SrCo2As4 (Fddd)

The starting structure is that of SrNi2P4 (Fddd), with Ni replaced by Co, and P replaced by As.

Method
VASP relaxed the atoms and the lattice in PBE, with PBE PAW potentials (Co, As, Sr_sv), a 520 eV cutoff, Gaussian smearing of 0.1 eV and 5×5×5 k-points along the computed cell's own vectors. The spins are collinear and spin–orbit coupling is left out, so no moment has an orbital part. An atom's moment is the part within a sphere round it, so the atoms' moments needn't add up to the cell's. In a test, a search of spin orders like the one below ended with antiparallel spins for three in four known antiferromagnets, and with parallel ones for seven in eight ferromagnets.

Computing times, on virtual CPUs of a shared server
Method | k-points | Work | Runs | Total CPU time
PBE (VASP) | 5×5×5 | 1 cell of 14 atoms, relaxed | 6 | 4.4 h
A total includes any relaxation, mostly from another method's geometry, and further runs for band edges, spin states, other properties or references, whose cells and meshes can differ.

The PBE formation energy is against the pure elements, each relaxed by the same method, and has no fitted corrections. In a test on known compounds, such values lay typically 0.05 eV per atom from measured enthalpies, and over 0.18 in one case of ten. It doesn't show whether the crystal is stable against other compounds.

Structure
The crystal is orthorhombic (Fddd). Its 14-atom cell in fractional coordinates:
a, b, c = 5.677, 5.62, 10.882 Å; α, β, γ = 82.43°, 105.12°, 120.34°
Co 0.3761 0 0.7522
Co 0.6239 0 0.2478
Co 0.3739 0.5 0.7478
Co 0.1261 0.5 0.2522
As 0.2014 0.6256 0.8794
As 0.6964 0.3744 0.1206
As 0.4242 0.6256 0.1206
As 0.678 0.3744 0.8794
As 0.5486 0.8744 0.6206
As 0.0536 0.1256 0.3794
As 0.3258 0.8744 0.3794
As 0.072 0.1256 0.6206
Sr 0 0 0
Sr 0.75 0.5 0.5

Spin moments in μB, in the same order of atoms:
PBE: 0.46 0.46 0.46 0.46 0.00 0.00 0.00 0.00 0.00 0.00 0.00 0.00 0.01 0.01

Results
Property | Method and value
Net spin moment of the 14-atom cell | PBE gives 1.89 μB
Formation energy | PBE gives −0.391 eV/atom
Volume | PBE gives 20.66 Å³ per atom

In PBE the state given has parallel spins, and no gap or one of under 0.1 eV. Its spins started with sizes of 2.5 μB on Co. The crystal was first relaxed from a start with parallel spins, and two other patterns of signs were then tried at that geometry. The first state is the one given. The nearest other had antiparallel spins that cancel, and lay 4 meV per atom of Co above it. So small a difference leaves the true order open. The relaxation kept the symmetry of the atoms and their starting spins. Any distortions of under 0.02 Å were then averaged out.